Relaxed structures: LaIr2GeP

In LaIr2GeP, one Ge atom in 6 was replaced by Si or Pb. All runs used one cell of 30 atoms, in which the atoms and the lattice relaxed.

LaIr2GeP (Cmme), relaxed in r2SCAN:
{"group": "Cmme", "cell": {"a": 5.903, "b": 5.908, "c": 10.121}, "sites": [["Ge", "4b", 0.25, 0, 0.5], ["Ir", "4a", 0.25, 0, 0], ["Ir", "4g", 0, 0.25, 0.3611], ["La", "4g", 0, 0.25, 0.7492], ["P", "4g", 0, 0.25, 0.1323]]}

LaIr2GeP (Cmme), relaxed in PBEsol:
{"group": "Cmme", "cell": {"a": 5.846, "b": 5.851, "c": 10.111}, "sites": [["Ge", "4b", 0.25, 0, 0.5], ["Ir", "4a", 0.25, 0, 0], ["Ir", "4g", 0, 0.25, 0.3593], ["La", "4g", 0, 0.25, 0.7504], ["P", "4g", 0, 0.25, 0.132]]}

LaIr2GeP (Cmme), relaxed in HSE06:
{"group": "Cmme", "cell": {"a": 5.877, "b": 5.883, "c": 10.073}, "sites": [["Ge", "4b", 0.25, 0, 0.5], ["Ir", "4a", 0.25, 0, 0], ["Ir", "4g", 0, 0.25, 0.3617], ["La", "4g", 0, 0.25, 0.7487], ["P", "4g", 0, 0.25, 0.1326]]}

Si substituting for Ge in LaIr2GeP (Cmme), 1 in 6, relaxed in r2SCAN:
{"group": "C222", "cell": {"a": 5.9, "b": 17.716, "c": 10.086}, "sites": [["Ge", "2c", 0, 0.5, 0.5], ["Ge", "4h", 0, 0.1661, 0.5], ["Ge", "4h", 0, 0.3344, 0.5], ["Ir", "2a", 0, 0, 0], ["Ir", "2b", 0, 0.5, 0], ["Ir", "4g", 0, 0.1664, 0], ["Ir", "4g", 0, 0.3334, 0], ["Ir", "4k", 0.25, 0.25, 0.6377], ["Ir", "8l", 0.2442, 0.0812, 0.3642], ["La", "4k", 0.25, 0.25, 0.2517], ["La", "8l", 0.2487, 0.4164, 0.7484], ["P", "4k", 0.25, 0.25, 0.8676], ["P", "8l", 0.2494, 0.0834, 0.1331], ["Si", "2d", 0, 0, 0.5]]}

Si substituting for Ge in LaIr2GeP (Cmme), 1 in 6, relaxed in PBEsol:
{"group": "C222", "cell": {"a": 5.844, "b": 17.547, "c": 10.072}, "sites": [["Ge", "2c", 0, 0.5, 0.5], ["Ge", "4h", 0, 0.1662, 0.5], ["Ge", "4h", 0, 0.3343, 0.5], ["Ir", "2a", 0, 0, 0], ["Ir", "2b", 0, 0.5, 0], ["Ir", "4g", 0, 0.1664, 0], ["Ir", "4g", 0, 0.3335, 0], ["Ir", "4k", 0.25, 0.25, 0.6395], ["Ir", "8l", 0.2441, 0.0812, 0.3625], ["La", "4k", 0.25, 0.25, 0.2503], ["La", "8l", 0.2486, 0.4164, 0.7496], ["P", "4k", 0.25, 0.25, 0.8679], ["P", "8l", 0.2495, 0.0834, 0.1329], ["Si", "2d", 0, 0, 0.5]]}

Si substituting for Ge in LaIr2GeP (Cmme), 1 in 6, relaxed in HSE06:
{"group": "C222", "cell": {"a": 5.871, "b": 17.631, "c": 10.048}, "sites": [["Ge", "2c", 0, 0.5, 0.5], ["Ge", "4h", 0, 0.1661, 0.5], ["Ge", "4h", 0, 0.3344, 0.5], ["Ir", "2a", 0, 0, 0], ["Ir", "2b", 0, 0.5, 0], ["Ir", "4g", 0, 0.1664, 0], ["Ir", "4g", 0, 0.3334, 0], ["Ir", "4k", 0.25, 0.25, 0.6374], ["Ir", "8l", 0.2444, 0.0813, 0.3641], ["La", "4k", 0.25, 0.25, 0.2519], ["La", "8l", 0.2487, 0.4164, 0.7481], ["P", "4k", 0.25, 0.25, 0.8672], ["P", "8l", 0.2496, 0.0835, 0.1333], ["Si", "2d", 0, 0, 0.5]]}

Pb substituting for Ge in LaIr2GeP (Cmme), 1 in 6, relaxed in r2SCAN:
{"group": "C222", "cell": {"a": 5.901, "b": 17.724, "c": 10.322}, "sites": [["Ge", "2c", 0, 0.5, 0.5], ["Ge", "4h", 0, 0.1688, 0.5], ["Ge", "4h", 0, 0.3319, 0.5], ["Ir", "2a", 0, 0, 0], ["Ir", "2b", 0, 0.5, 0], ["Ir", "4g", 0, 0.1677, 0], ["Ir", "4g", 0, 0.3329, 0], ["Ir", "4k", 0.25, 0.25, 0.6417], ["Ir", "8l", 0.2343, 0.412, 0.3498], ["La", "4k", 0.25, 0.25, 0.2481], ["La", "8l", 0.2484, 0.084, 0.7554], ["P", "4k", 0.25, 0.25, 0.8673], ["P", "8l", 0.2498, 0.4164, 0.1283], ["Pb", "2d", 0, 0, 0.5]]}

Pb substituting for Ge in LaIr2GeP (Cmme), 1 in 6, relaxed in PBEsol:
{"group": "C222", "cell": {"a": 5.836, "b": 17.529, "c": 10.34}, "sites": [["Ge", "2c", 0, 0.5, 0.5], ["Ge", "4h", 0, 0.1688, 0.5], ["Ge", "4h", 0, 0.3321, 0.5], ["Ir", "2a", 0, 0, 0], ["Ir", "2b", 0, 0.5, 0], ["Ir", "4g", 0, 0.1676, 0], ["Ir", "4g", 0, 0.3329, 0], ["Ir", "4k", 0.25, 0.25, 0.6441], ["Ir", "8l", 0.234, 0.412, 0.3478], ["La", "4k", 0.25, 0.25, 0.247], ["La", "8l", 0.2476, 0.0839, 0.7564], ["P", "4k", 0.25, 0.25, 0.868], ["P", "8l", 0.2498, 0.4165, 0.1278], ["Pb", "2d", 0, 0, 0.5]]}

Pb substituting for Ge in LaIr2GeP (Cmme), 1 in 6, relaxed in HSE06:
{"group": "C222", "cell": {"a": 5.876, "b": 17.651, "c": 10.262}, "sites": [["Ge", "2c", 0, 0.5, 0.5], ["Ge", "4h", 0, 0.1686, 0.5], ["Ge", "4h", 0, 0.3318, 0.5], ["Ir", "2a", 0, 0, 0], ["Ir", "2b", 0, 0.5, 0], ["Ir", "4g", 0, 0.1676, 0], ["Ir", "4g", 0, 0.3328, 0], ["Ir", "4k", 0.25, 0.25, 0.6411], ["Ir", "8l", 0.2351, 0.412, 0.3513], ["La", "4k", 0.25, 0.25, 0.2485], ["La", "8l", 0.248, 0.0838, 0.7551], ["P", "4k", 0.25, 0.25, 0.8671], ["P", "8l", 0.25, 0.0834, 0.129], ["Pb", "2d", 0, 0, 0.5]]}
